Relaxed structures: Sc2Si2O7

In Sc2Si2O7, every Sc atom was replaced by Al or Ga. Each began in the structure of Sc2Si2O7, and the atoms and the lattice relaxed within its symmetry.

Al2Si2O7 (C2/m), relaxed in PBEsol:
{"group": "C2/m", "cell": {"a": 5.838, "b": 8.11, "c": 4.645, "beta": 101.78}, "sites": [["Al", "4g", 0, 0.3121, 0], ["O", "2c", 0, 0, 0.5], ["O", "4i", 0.0799, 0.5, 0.2692], ["O", "8j", 0.2326, 0.1713, 0.2022], ["Si", "4i", 0.2435, 0, 0.3955]]}

Ga2Si2O7 (C2/m), relaxed in HSE06:
{"group": "C2/m", "cell": {"a": 6.262, "b": 8.087, "c": 4.669, "beta": 105.0}, "sites": [["Ga", "4g", 0, 0.3112, 0], ["O", "2c", 0, 0, 0.5], ["O", "4i", 0.0919, 0.5, 0.2722], ["O", "8j", 0.23, 0.1663, 0.2083], ["Si", "4i", 0.2253, 0, 0.4037]]}

Al2Si2O7 (C2/m), held on the lattice of Sc2Si2O7, relaxed in HSE06:
{"group": "C2/m", "cell": {"a": 6.494, "b": 8.513, "c": 4.688, "beta": 102.81}, "sites": [["Al", "4g", 0, 0.3179, 0], ["O", "2c", 0, 0, 0.5], ["O", "4i", 0.0998, 0.5, 0.27], ["O", "8j", 0.2274, 0.1615, 0.1997], ["Si", "4i", 0.2222, 0, 0.4007]]}

Al2Si2O7 (C2/m), held on the lattice of Sc2Si2O7, relaxed in PBEsol:
{"group": "C2/m", "cell": {"a": 6.479, "b": 8.488, "c": 4.695, "beta": 102.66}, "sites": [["Al", "4g", 0, 0.3168, 0], ["O", "2c", 0, 0, 0.5], ["O", "4i", 0.0975, 0.5, 0.2692], ["O", "8j", 0.2289, 0.1629, 0.1996], ["Si", "4i", 0.2245, 0, 0.4011]]}

Al2Si2O7 (C2/m), held on the lattice of Sc2Si2O7, relaxed in r2SCAN:
{"group": "C2/m", "cell": {"a": 6.514, "b": 8.499, "c": 4.688, "beta": 102.8}, "sites": [["Al", "4g", 0, 0.3173, 0], ["O", "2c", 0, 0, 0.5], ["O", "4i", 0.1001, 0.5, 0.2694], ["O", "8j", 0.2272, 0.1618, 0.2006], ["Si", "4i", 0.222, 0, 0.4019]]}
